Relaxed structures: NbB2

Shear strain was applied to NbB2 between [11-20] and [0001]. The strain is the decrease of the right angle between them, in hundredths of a radian. Only the atoms relaxed in the strained cells.

NbB2 (P6/mmm), relaxed in LDA (VASP):
{"group": "P6/mmm", "cell": {"a": 3.089, "c": 3.291}, "sites": [["B", "2d", "1/3", "2/3", 0.5], ["Nb", "1a", 0, 0, 0]]}

NbB2 (P6/mmm), relaxed in optPBE-vdW (VASP):
{"group": "P6/mmm", "cell": {"a": 3.111, "c": 3.357}, "sites": [["B", "2d", "1/3", "2/3", 0.5], ["Nb", "1a", 0, 0, 0]]}

NbB2 (P6/mmm), relaxed in LAK (VASP):
{"group": "P6/mmm", "cell": {"a": 3.124, "c": 3.387}, "sites": [["B", "2d", "1/3", "2/3", 0.5], ["Nb", "1a", 0, 0, 0]]}

NbB2 (P6/mmm), +1.5% shear strain between [11-20] and [0001], relaxed in r2SCAN (VASP):
{"group": "C2/m", "cell": {"a": 3.103, "b": 5.375, "c": 3.319, "beta": 90.86}, "sites": [["B", "4h", 0, 0.3333, 0.5], ["Nb", "2a", 0, 0, 0]]}

NbB2 (P6/mmm), +1.5% shear strain between [11-20] and [0001], relaxed in PBEsol (GPAW):
{"group": "C2/m", "cell": {"a": 3.094, "b": 5.358, "c": 3.281, "beta": 90.86}, "sites": [["B", "4h", 0, 0.3333, 0.5], ["Nb", "2a", 0, 0, 0]]}

NbB2 (P6/mmm), +1.5% shear strain between [11-20] and [0001], relaxed in optPBE-vdW (VASP):
{"group": "C2/m", "cell": {"a": 3.111, "b": 5.388, "c": 3.357, "beta": 90.86}, "sites": [["B", "4h", 0, 0.3333, 0.5], ["Nb", "2a", 0, 0, 0]]}

NbB2 (P6/mmm), +3% shear strain between [11-20] and [0001], relaxed in r2SCAN (VASP):
{"group": "C2/m", "cell": {"a": 3.104, "b": 5.375, "c": 3.319, "beta": 91.72}, "sites": [["B", "4h", 0, 0.3333, 0.5], ["Nb", "2a", 0, 0, 0]]}

NbB2 (P6/mmm), +3% shear strain between [11-20] and [0001], relaxed in PBEsol (GPAW):
{"group": "C2/m", "cell": {"a": 3.094, "b": 5.358, "c": 3.281, "beta": 91.72}, "sites": [["B", "4h", 0, 0.3333, 0.5], ["Nb", "2a", 0, 0, 0]]}

NbB2 (P6/mmm), +3% shear strain between [11-20] and [0001], relaxed in optPBE-vdW (VASP):
{"group": "C2/m", "cell": {"a": 3.111, "b": 5.388, "c": 3.357, "beta": 91.72}, "sites": [["B", "4h", 0, 0.3333, 0.5], ["Nb", "2a", 0, 0, 0]]}

NbB2 (P6/mmm), +4.5% shear strain between [11-20] and [0001], relaxed in r2SCAN (VASP):
{"group": "C2/m", "cell": {"a": 3.104, "b": 5.375, "c": 3.32, "beta": 92.58}, "sites": [["B", "4h", 0, 0.3332, 0.5], ["Nb", "2a", 0, 0, 0]]}

NbB2 (P6/mmm), +4.5% shear strain between [11-20] and [0001], relaxed in PBEsol (GPAW):
{"group": "C2/m", "cell": {"a": 3.094, "b": 5.358, "c": 3.282, "beta": 92.58}, "sites": [["B", "4h", 0, 0.3332, 0.5], ["Nb", "2a", 0, 0, 0]]}

NbB2 (P6/mmm), +4.5% shear strain between [11-20] and [0001], relaxed in LDA (VASP):
{"group": "C2/m", "cell": {"a": 3.089, "b": 5.35, "c": 3.292, "beta": 92.58}, "sites": [["B", "4h", 0, 0.3332, 0.5], ["Nb", "2a", 0, 0, 0]]}

NbB2 (P6/mmm), +4.5% shear strain between [11-20] and [0001], relaxed in optPBE-vdW (VASP):
{"group": "C2/m", "cell": {"a": 3.112, "b": 5.388, "c": 3.357, "beta": 92.58}, "sites": [["B", "4h", 0, 0.3332, 0.5], ["Nb", "2a", 0, 0, 0]]}

NbB2 (P6/mmm), +4.5% shear strain between [11-20] and [0001], relaxed in LAK (VASP):
{"group": "C2/m", "cell": {"a": 3.125, "b": 5.412, "c": 3.388, "beta": 92.58}, "sites": [["B", "4h", 0, 0.3332, 0.5], ["Nb", "2a", 0, 0, 0]]}
